Relaxed structures: Ba2CuGe2O7

In Ba2CuGe2O7, every Cu atom was replaced by Ni or Cd. Each began in the structure of Ba2CuGe2O7, and the atoms and the lattice relaxed within its symmetry.

Ba2NiGe2O7 (P-421m), spin-polarized, relaxed in PBEsol (VASP):
{"group": "P-42_1m", "cell": {"a": 8.392, "c": 5.463}, "sites": [["Ba", "4e", 0.1658, 0.6658, 0.5084], ["Ge", "4e", 0.1407, 0.3593, 0.0289], ["Ni", "2a", 0, 0, 0], ["O", "2c", 0, 0.5, 0.1582], ["O", "4e", 0.1353, 0.3647, 0.7119], ["O", "8f", 0.0823, 0.1813, 0.1773]]}

Ba2CdGe2O7 (P-421m), relaxed in r2SCAN (VASP):
{"group": "P-42_1m", "cell": {"a": 8.674, "c": 5.54}, "sites": [["Ba", "4e", 0.1656, 0.6656, 0.5063], ["Cd", "2a", 0, 0, 0], ["Ge", "4e", 0.1374, 0.3626, 0.0537], ["O", "2c", 0, 0.5, 0.167], ["O", "4e", 0.14, 0.36, 0.7419], ["O", "8f", 0.0772, 0.1964, 0.2113]]}

Ba2CdGe2O7 (P-421m), relaxed in PBEsol (VASP):
{"group": "P-42_1m", "cell": {"a": 8.624, "c": 5.506}, "sites": [["Ba", "4e", 0.1657, 0.6657, 0.5058], ["Cd", "2a", 0, 0, 0], ["Ge", "4e", 0.1379, 0.3621, 0.0535], ["O", "2c", 0, 0.5, 0.1716], ["O", "4e", 0.1398, 0.3602, 0.7392], ["O", "8f", 0.0775, 0.1952, 0.2148]]}

Ba2CdGe2O7 (P-421m), held on the lattice of Ba2CuGe2O7, relaxed in r2SCAN (VASP):
{"group": "P-42_1m", "cell": {"a": 8.521, "c": 5.415}, "sites": [["Ba", "4e", 0.1629, 0.6629, 0.5081], ["Cd", "2a", 0, 0, 0], ["Ge", "4e", 0.1395, 0.3605, 0.0532], ["O", "2c", 0, 0.5, 0.1617], ["O", "4e", 0.1424, 0.3576, 0.7359], ["O", "8f", 0.0765, 0.195, 0.2184]]}

Ba2CdGe2O7 (P-421m), held on the lattice of Ba2CuGe2O7, relaxed in PBEsol (VASP):
{"group": "P-42_1m", "cell": {"a": 8.489, "c": 5.376}, "sites": [["Ba", "4e", 0.1632, 0.6632, 0.5078], ["Cd", "2a", 0, 0, 0], ["Ge", "4e", 0.1397, 0.3603, 0.0527], ["O", "2c", 0, 0.5, 0.1671], ["O", "4e", 0.1415, 0.3585, 0.7326], ["O", "8f", 0.0765, 0.1941, 0.2212]]}
